Relaxed structures: Ga2Al4P3As3

Biaxial strain was applied to Ga2Al4P3As3 in the (001) plane. Positive strain is tensile. Indices refer to the conventional cell of the ordered crystal (Pm). The atoms and the rest of the lattice relaxed, so that the only stress is the imposed one.

Ga2Al4P3As3 (Pm), -0.5% biaxial strain in the (001) plane, relaxed in r2SCAN (VASP):
{"group": "Pm", "cell": {"a": 6.786, "b": 3.918, "c": 9.67, "beta": 90.03}, "sites": [["Al", "1a", 0.0068, 0, 0.0041], ["Al", "1b", 0.1672, 0.5, 0.3333], ["Al", "1b", 0.4923, 0.5, 0.0019], ["Al", "1b", 0.8343, 0.5, 0.6613], ["As", "1a", 0.0006, 0, 0.7508], ["As", "1a", 0.6668, 0, 0.086], ["As", "1b", 0.4992, 0.5, 0.7482], ["Ga", "1a", 0.3325, 0, 0.6579], ["Ga", "1a", 0.6668, 0, 0.339], ["P", "1a", 0.3321, 0, 0.4136], ["P", "1b", 0.1659, 0.5, 0.087], ["P", "1b", 0.8353, 0.5, 0.4167]]}

Ga2Al4P3As3 (Pm), -0.5% biaxial strain in the (001) plane, relaxed in PBEsol (VASP):
{"group": "Pm", "cell": {"a": 6.78, "b": 3.918, "c": 9.67, "beta": 90.05}, "sites": [["Al", "1a", 0.0074, 0, 0.0043], ["Al", "1b", 0.1673, 0.5, 0.3335], ["Al", "1b", 0.4924, 0.5, 0.0018], ["Al", "1b", 0.8342, 0.5, 0.6607], ["As", "1a", 0.001, 0, 0.7507], ["As", "1a", 0.6671, 0, 0.0866], ["As", "1b", 0.4986, 0.5, 0.7479], ["Ga", "1a", 0.3323, 0, 0.6576], ["Ga", "1a", 0.6664, 0, 0.3394], ["P", "1a", 0.3324, 0, 0.4139], ["P", "1b", 0.1662, 0.5, 0.0874], ["P", "1b", 0.8346, 0.5, 0.4161]]}

Ga2Al4P3As3 (Pm), -1% biaxial strain in the (001) plane, relaxed in r2SCAN (VASP):
{"group": "Pm", "cell": {"a": 6.752, "b": 3.899, "c": 9.693, "beta": 90.03}, "sites": [["Al", "1a", 0.007, 0, 0.0039], ["Al", "1b", 0.1672, 0.5, 0.3329], ["Al", "1b", 0.4926, 0.5, 0.0015], ["Al", "1b", 0.8343, 0.5, 0.6608], ["As", "1a", 0.0004, 0, 0.7513], ["As", "1a", 0.667, 0, 0.0864], ["As", "1b", 0.4992, 0.5, 0.7485], ["Ga", "1a", 0.3321, 0, 0.6577], ["Ga", "1a", 0.6666, 0, 0.3387], ["P", "1a", 0.332, 0, 0.414], ["P", "1b", 0.1662, 0.5, 0.0874], ["P", "1b", 0.8353, 0.5, 0.4169]]}

Ga2Al4P3As3 (Pm), -1% biaxial strain in the (001) plane, relaxed in PBEsol (VASP):
{"group": "Pm", "cell": {"a": 6.746, "b": 3.898, "c": 9.696, "beta": 90.05}, "sites": [["Al", "1a", 0.0074, 0, 0.0039], ["Al", "1b", 0.1673, 0.5, 0.3331], ["Al", "1b", 0.4924, 0.5, 0.0014], ["Al", "1b", 0.8343, 0.5, 0.6602], ["As", "1a", 0.001, 0, 0.7512], ["As", "1a", 0.6671, 0, 0.0871], ["As", "1b", 0.4987, 0.5, 0.7482], ["Ga", "1a", 0.3322, 0, 0.6572], ["Ga", "1a", 0.6664, 0, 0.3392], ["P", "1a", 0.3324, 0, 0.4143], ["P", "1b", 0.1662, 0.5, 0.0878], ["P", "1b", 0.8347, 0.5, 0.4164]]}

Ga2Al4P3As3 (Pm), -1.5% biaxial strain in the (001) plane, relaxed in r2SCAN (VASP):
{"group": "Pm", "cell": {"a": 6.718, "b": 3.879, "c": 9.717, "beta": 90.03}, "sites": [["Al", "1a", 0.007, 0, 0.0036], ["Al", "1b", 0.1672, 0.5, 0.3325], ["Al", "1b", 0.4927, 0.5, 0.001], ["Al", "1b", 0.8344, 0.5, 0.6603], ["As", "1a", 0.0004, 0, 0.7517], ["As", "1a", 0.667, 0, 0.0869], ["As", "1b", 0.4993, 0.5, 0.7488], ["Ga", "1a", 0.3321, 0, 0.6574], ["Ga", "1a", 0.6664, 0, 0.3385], ["P", "1a", 0.3318, 0, 0.4144], ["P", "1b", 0.1663, 0.5, 0.0877], ["P", "1b", 0.8353, 0.5, 0.4171]]}

Ga2Al4P3As3 (Pm), -1.5% biaxial strain in the (001) plane, relaxed in PBEsol (VASP):
{"group": "Pm", "cell": {"a": 6.712, "b": 3.879, "c": 9.722, "beta": 90.05}, "sites": [["Al", "1a", 0.0073, 0, 0.0035], ["Al", "1b", 0.1673, 0.5, 0.3327], ["Al", "1b", 0.4925, 0.5, 0.0009], ["Al", "1b", 0.8344, 0.5, 0.6597], ["As", "1a", 0.0009, 0, 0.7516], ["As", "1a", 0.6671, 0, 0.0877], ["As", "1b", 0.4988, 0.5, 0.7486], ["Ga", "1a", 0.3322, 0, 0.6568], ["Ga", "1a", 0.6663, 0, 0.3389], ["P", "1a", 0.3323, 0, 0.4147], ["P", "1b", 0.1662, 0.5, 0.0881], ["P", "1b", 0.8347, 0.5, 0.4167]]}

Ga2Al4P3As3 (Pm), -1.5% biaxial strain in the (001) plane, other dimensions held, relaxed in r2SCAN (VASP):
{"group": "Pm", "cell": {"a": 6.718, "b": 3.879, "c": 9.645, "beta": 90.02}, "sites": [["Al", "1a", 0.0071, 0, 0.0039], ["Al", "1b", 0.1672, 0.5, 0.3329], ["Al", "1b", 0.4926, 0.5, 0.0014], ["Al", "1b", 0.8343, 0.5, 0.6608], ["As", "1a", 0.0005, 0, 0.7514], ["As", "1a", 0.6671, 0, 0.0865], ["As", "1b", 0.4992, 0.5, 0.7486], ["Ga", "1a", 0.3322, 0, 0.6575], ["Ga", "1a", 0.6666, 0, 0.3387], ["P", "1a", 0.332, 0, 0.414], ["P", "1b", 0.1662, 0.5, 0.0875], ["P", "1b", 0.8352, 0.5, 0.4169]]}

Ga2Al4P3As3 (Pm), -1.5% biaxial strain in the (001) plane, other dimensions held, relaxed in PBEsol (VASP):
{"group": "Pm", "cell": {"a": 6.712, "b": 3.879, "c": 9.644, "beta": 90.07}, "sites": [["Al", "1a", 0.0074, 0, 0.0039], ["Al", "1b", 0.1673, 0.5, 0.3331], ["Al", "1b", 0.4924, 0.5, 0.0013], ["Al", "1b", 0.8343, 0.5, 0.6602], ["As", "1a", 0.001, 0, 0.7513], ["As", "1a", 0.6671, 0, 0.0872], ["As", "1b", 0.4987, 0.5, 0.7483], ["Ga", "1a", 0.3322, 0, 0.6571], ["Ga", "1a", 0.6664, 0, 0.3392], ["P", "1a", 0.3324, 0, 0.4142], ["P", "1b", 0.1661, 0.5, 0.0878], ["P", "1b", 0.8347, 0.5, 0.4163]]}
